Relaxed structures: CoBr2

In CoBr2, the spins of the Co atoms were started parallel, alternating in sign from one plane of Co to the next, or absent. The atoms, the lattice and the sizes of the moments relaxed in each state.

CoBr2 (P-3m1), spins ferromagnetic, relaxed in rev-vdW-DF2 (VASP):
{"group": "P-3m1", "cell": {"a": 3.686, "c": 6.051}, "sites": [["Br", "2d", "1/3", "2/3", 0.2372], ["Co", "1a", 0, 0, 0]]}

CoBr2 (P-3m1), spins alternating (0001) planes, relaxed in rev-vdW-DF2 (VASP):
{"group": "P-3m1", "cell": {"a": 3.681, "c": 5.976}, "sites": [["Br", "2d", "1/3", "2/3", 0.2403], ["Co", "1a", 0, 0, 0]]}

CoBr2 (started in P-3m1), spins alternating (10-10) planes, relaxed in rev-vdW-DF2 (VASP):
{"group": "C2/m", "cell": {"a": 6.429, "b": 3.682, "c": 5.913, "beta": 90.3}, "sites": [["Br", "4i", 0.1657, 0.5, 0.2363], ["Co", "2a", 0, 0, 0]]}

CoBr2 (started in P-3m1), spins alternating (10-11) planes, relaxed in rev-vdW-DF2 (VASP):
{"group": "C2/m", "cell": {"a": 6.418, "b": 3.686, "c": 5.91, "beta": 90.29}, "sites": [["Br", "4i", 0.1653, 0.5, 0.2361], ["Co", "2a", 0, 0, 0]]}

CoBr2 (P-3m1), no spin, relaxed in rev-vdW-DF2 (VASP):
{"group": "P-3m1", "cell": {"a": 3.568, "c": 5.757}, "sites": [["Br", "2d", "1/3", "2/3", 0.2341], ["Co", "1a", 0, 0, 0]]}
